Relaxed structures: ZrO2

Films of ZrO2 with (100) faces were cut to different thicknesses. Each has the bulk's composition, and bare surfaces. The in-plane lattice was held at the bulk's, and all atoms relaxed.

The (100) surface of ZrO2 (P42/nmc), 3.6 Å film, relaxed in PBE (Quantum ESPRESSO):
6
Lattice="3.6214 0 0 0 5.2822 0 0 0 14.8102" pbc="T T F"
O 1.811 1.227 6.459
O 1.811 4.055 6.459
Zr 0 0 6.945
Zr 1.811 2.641 7.865
O 0 1.414 8.351
O 0 3.868 8.351

The (100) surface of ZrO2 (P42/nmc), 7.2 Å film, relaxed in PBE (Quantum ESPRESSO):
12
Lattice="3.6214 0 0 0 5.2822 0 0 0 18.4305" pbc="T T F"
O 1.811 1.696 6.365
O 1.811 4.526 6.415
Zr 0 0.548 6.795
Zr 1.811 3.138 7.864
O 0 2.015 8.164
O 0 4.541 8.358
O 1.811 3.382 10.072
O 1.811 0.626 10.267
Zr 0 4.785 10.567
Zr 1.811 2.094 11.636
O 0 3.398 12.015
O 0 0.946 12.066
